Relaxed structures: UFe8Al4

One point defect at a time was put into UFe8Al4: Fe vacancy (site 1 of 2); U-on-Fe antisite (site 1 of 2); U-on-Fe antisite (site 2 of 2). The perfect cell has 26 atoms. In each cell the atoms and the lattice relaxed.

UFe8Al4 (C2/m), spin-polarized, relaxed in PBEsol (doubtful):
{"group": "C2/m", "cell": {"a": 9.602, "b": 8.377, "c": 4.694, "beta": 119.26}, "sites": [["Al", "4g", 0, 0.3473, 0], ["Al", "4i", 0.1527, 0.5, 0.6527], ["Fe", "4e", 0.25, 0.25, 0], ["Fe", "4f", 0.25, 0.25, 0.5], ["Fe", "4h", 0, 0.223, 0.5], ["Fe", "4i", 0.223, 0, 0.723], ["U", "2a", 0, 0, 0]]}

A neutral Fe vacancy (site 1 of 2) in UFe8Al4 (C2/m), 26-atom cell, spin-polarized, relaxed in PBEsol (doubtful):
25
Lattice="-4.1576 4.1996 2.2536 4.2252 4.2133 2.3494 4.1179 4.1903 -6.8166" pbc="T T T"
Fe 2.319 4.174 -4.593
Fe 4.223 6.023 -4.581
Al 2.874 8.399 -4.512
Fe 2.059 2.095 -3.408
Fe 2.116 6.269 -3.41
Al 1.257 4.186 -2.262
Fe 0.004 6.523 -2.292
Al 4.202 7.116 -2.251
U 4.172 4.202 -2.234
Fe 1.841 8.415 -2.249
Al 4.207 9.671 -2.222
Fe 2.112 10.491 -1.196
Fe 2.093 6.302 -1.107
Fe 2.073 2.112 -1.018
U 0 0 0
Al -0.022 2.932 0.008
Fe 2.345 4.188 0.035
Al -0.016 5.487 0.037
Al 2.928 8.418 0.049
Fe 4.182 6.081 0.078
Fe -2.079 2.1 1.127
Fe 2.07 6.334 1.196
Al 1.311 4.204 2.299
Fe -0.037 6.58 2.367
Fe 1.867 8.429 2.379

A neutral U-on-Fe antisite (site 1 of 2) in UFe8Al4 (C2/m), 26-atom cell, spin-polarized, relaxed in PBEsol (doubtful):
26
Lattice="-4.1677 4.2736 2.3266 4.3213 4.3306 2.4962 4.128 4.1682 -6.8651" pbc="T T T"
Fe 2.361 4.191 -4.552
Fe 4.223 6.052 -4.531
Al 5.459 8.678 -4.266
Fe 2.064 2.084 -3.433
Fe 2.158 6.33 -3.328
Al 1.295 4.212 -2.196
U 4.225 4.249 -2.184
Fe 0.038 6.62 -2.199
Al 4.273 7.196 -2.173
Fe 1.939 8.483 -2.195
Al 4.463 9.782 -1.906
Fe 2.021 2.055 -1.06
Fe 2.141 6.386 -1.021
Fe 2.261 10.718 -0.983
Al -0.181 2.99 -0.136
U 0 0 0
Al 0.008 5.577 0.131
Fe 2.342 4.289 0.153
Fe 4.243 6.153 0.157
Al 2.987 8.56 0.154
Fe -2.084 2.137 1.163
U 2.161 2.165 1.248
Fe 2.124 6.442 1.286
Al -1.178 4.094 2.223
Fe 0.059 6.721 2.489
Fe 1.921 8.581 2.51

A neutral U-on-Fe antisite (site 2 of 2) in UFe8Al4 (C2/m), 26-atom cell, spin-polarized, relaxed in PBEsol (doubtful):
26
Lattice="-4.242 4.1964 2.3932 4.242 4.1964 2.3932 4.242 4.2014 -7.1888" pbc="T T T"
U 4.226 4.197 -6.697
Fe 6.315 6.328 -5.965
Fe 2.296 4.2 -4.793
Fe 4.217 6.125 -4.802
Al 5.514 8.391 -4.742
Fe 2.099 6.31 -3.605
Fe 6.341 6.287 -3.588
Fe 6.335 10.517 -3.583
U 4.226 4.203 -2.889
Al 1.272 4.205 -2.451
Fe -0.025 6.471 -2.391
Al 4.209 7.091 -2.376
Fe 1.882 8.397 -2.4
Al 4.209 9.702 -2.424
Fe 2.068 2.132 -1.204
Fe 2.073 6.269 -1.228
Fe 6.335 6.276 -1.217
Al -0.058 2.884 -0.031
U 3.154 4.198 -0.002
Al -0.058 5.511 0.026
Fe 4.235 6.088 -0.002
Al 2.894 8.359 0.012
Fe 2.068 6.263 1.2
Al -1.348 4.233 2.377
Fe -0.007 6.504 2.391
Fe 1.885 8.394 2.391
